Hexagonal Zr2SnP from first principles

This crystal was derived from Zr2SbP (P63/mmc) by replacing Sb by Sn.

VASP relaxed the cell in r2SCAN, with PBE PAW potentials (P, Zr_sv, Sn_d), a 450 eV cutoff, Gaussian smearing of 0.1 eV. That geometry also served for the hybrid HSE06 (VASP). A copy was also relaxed with PBEsol (GPAW) and the machine-learned potential PET-OMat-S.

Computing times, on virtual CPUs of a shared Intel Xeon server
Method | k-points | One run
r2SCAN (VASP) | 11×11×3 | not given
PBEsol (GPAW) | 11×11×3 | 1.9 min on 2 CPUs
LAK (VASP) | 11×11×3 | not given
HSE06 (VASP) | 12×12×4 | not given
PET-OMat-S | n/a | under 1 s on 1 CPU
One run is the wall time to compute the 8-atom cell from scratch, at fixed geometry with those k-points, plus any analysis of its bands, orbitals and charges, which differs between methods. HSE06 (VASP) takes its exact exchange from every second k-point along each axis.

The formation energy's elemental references include orthorhombic P. HSE06 tends to make a metal's bands too wide and its moments too large, so a GGA is often nearer to measurement. The density of states is a broadened average over interpolated bands, and can be 20% or more from the value at the Fermi level itself.

data_Zr2SnP
_symmetry_space_group_name_H-M 'P63/mmc'
_symmetry_Int_Tables_number 194
_cell_length_a 3.701
_cell_length_b 3.701
_cell_length_c 14.35
_cell_angle_alpha 90
_cell_angle_beta 90
_cell_angle_gamma 120
loop_
_atom_site_label
_atom_site_fract_x
_atom_site_fract_y
_atom_site_fract_z
P1 0 0 0
Zr1 0.6667 0.3333 0.0999
Sn1 0.3333 0.6667 0.25

At 0 K, PET-OMat-S finds no imaginary vibration in a supercell of 32 atoms.

Method | Formation energy (eV/atom) | Volume per atom (Å³) | Bulk modulus (GPa) | Density of states at E_F (states/eV per atom)
r2SCAN | −1.074 | 21.28 | n/a | 0.67
HSE06 | n/a | n/a | n/a | 0.58
PBEsol | −1.074 | 20.55 | n/a | 0.68
PET-OMat-S | −1.003 | 21.24 | 104 | n/a

It has no band gap in r2SCAN, and the states at the Fermi level are mainly Zr d. It has none in HSE06 either.